BeHgZn8Se6Te4 (C2)

BeHgZn8Se6Te4 was modelled from CdZn4Se3Te2 (Imm2; itself made from CdZn4Se5 by substitution) by replacing 50% of the Cd by Hg in an ordered pattern, then replacing Cd by Be.

We optimised the atoms and lattice with plane-wave HSE06 in VASP, keeping the symmetry. For comparison we relaxed it with r2SCAN (VASP).

Computing times, on virtual CPUs of a shared Intel Xeon server
Method | k-points | One run
HSE06 (VASP) | 2×2×2 | 6.9 min on 16 CPUs
r2SCAN (VASP) | 4×4×4 | 3.7 min on 16 CPUs
r2SCANh (VASP) | 2×2×2 | 5.4 min on 16 CPUs
One run is the wall time to compute the 20-atom cell from scratch, at fixed geometry with those k-points, plus any analysis of its bands, orbitals and charges, which differs between methods. Semilocal runs correct the energies, forces and stresses of HSE06 (VASP) for a coarse k-mesh, and a single run's time leaves them out.

Spin-orbit coupling is left out of the properties listed below, though the crystal holds Hg and Te. The HSE06 k-mesh is coarse, which can put its gap about 0.1 eV off.

The crystal is monoclinic (C2). Its primitive cell in POSCAR format:
BeHgZn8Se6Te4
1.0
4.1559 4.169 0
4.1558 -4.1689 0
-2.078 -2.0845 -14.5538
Zn Se Hg Be Te
8 6 1 1 4
Direct
0.6052 0.5 0.2105
0.1051 0 0.2101
0.7007 0 0.4015
0.1989 0.5 0.3977
0.7957 0.5 0.5913
0.2929 0 0.5857
0.9041 0 0.8082
0.4039 0.5 0.8078
0.4972 0.2533 0.4934
0.9962 0.7467 0.4934
0.7275 0.2768 0.9018
0.1742 0.7232 0.9018
0.899 0.2459 0.3049
0.4058 0.7541 0.3049
0.5004 0 0.0008
0.9947 0.5 0.9894
0.1033 0.245 0.6978
0.5945 0.755 0.6978
0.2722 0.2785 0.1007
0.8286 0.7215 0.1007

At 0 K, the machine-learned potential PET-OMat-S finds no imaginary vibration in a supercell of 80 atoms.

Method | Band gap (eV) | Formation energy (eV/atom) | Volume per atom (Å³)
HSE06 | 1.86 | −0.691 | 25.22
r2SCAN | 1.42 | −0.655 | 24.95

In HSE06 the gap is direct; the valence edge is mainly Te p and Se p; the conduction edge is mainly Zn s and Se s. Local-orbital LDA in the program GPAW disagrees on the band gap, giving 0.76 eV. SOGGA in the program VASP disagrees on the formation energy, giving −0.455 eV/atom.